Monoclinic La2AuCu from first principles

The starting structure is a calculated one from the Alexandria database (agm003191337).

The DFT code relaxed the cell in PBEsol, with the DFT code's soft PAW datasets, plane waves to 420 eV, Gaussian smearing of 0.1 eV. A copy was also relaxed with the hybrid HSE06.

Computing times, on virtual CPUs of a shared AMD EPYC server
Method | k-points | One run
PBEsol | 10×8×6 | 64 s on 1 CPU
r2SCAN+D3(BJ)-ATM+SOC | 10×8×6 | 2.1 min on 2 CPUs
HSE06 | 8×7×5 | 85 s on 4 CPUs
One run is the wall time to compute the 4-atom cell from scratch, at fixed geometry with those k-points, plus any analysis of its bands, orbitals and charges, which differs between methods.

The plasma energy is the unscreened one, from the bands' slopes on the Fermi surface, which was sampled on a fine grid of its own, and not on the k-mesh. It is not the plasmon's energy, which is shifted by transitions between bands. Among metals that have been measured, Drude fits to optical data mostly come within 10% of such values for simple and noble metals. They are up to about 40% lower for transition metals and their compounds, and lower still for strongly correlated ones. The mean over directions is a root mean square. Spin-orbit coupling can matter with Au: in tests on metals with 5d elements, it lowered the plasma energy by 5% typically and 17% at most. The resistivity is only the part that phonons cause in a perfect, ordered crystal, by the Boltzmann equation with harmonic phonons and no thermal expansion. In tests, half of 74 compounds measured 1.1 to 2 times r2SCAN's value, or 1.2 to 2.1 times PBEsol's, in part from their defects. A quarter measured more, carbides often several times as much, and a few about a third less than was computed. Spin-orbit coupling is left out, and can matter with Au: in tests with Ta, W, Re, Ir and Pt, leaving it out put the resistivity 4 to 36% low. The mean over directions is the inverse of the mean conductivity, and is near a polycrystal's value. HSE06 tends to make a metal's bands too wide and its moments too large, so a GGA is often nearer to measurement.

The crystal is monoclinic, Pm (No. 6), with a = 3.946 Å, b = 4.625 Å, c = 5.873 Å, β = 108.7°. Its sites are Cu 1a (0.700, 0, 0.423); La 1a (0.993, 0, 0.997), 1b (0.264, 1/2, 0.553); Au 1b (0.557, 1/2, 0.129).

Property | Method and value
Formation energy (eV/atom) | PBEsol gives −0.444, HSE06 gives −0.503
Volume per atom (Å³) | PBEsol gives 25.37, HSE06 gives 26.97
Resistivity from phonons at 300 K (mean over directions), in μΩ cm | PBEsol gives 65.8
Drude plasma energy (mean over directions), in eV | PBEsol gives 3.23

It has no band gap in PBEsol. It has none in HSE06 either.

At 0 K, PBEsol finds no imaginary vibration in a supercell of 96 atoms.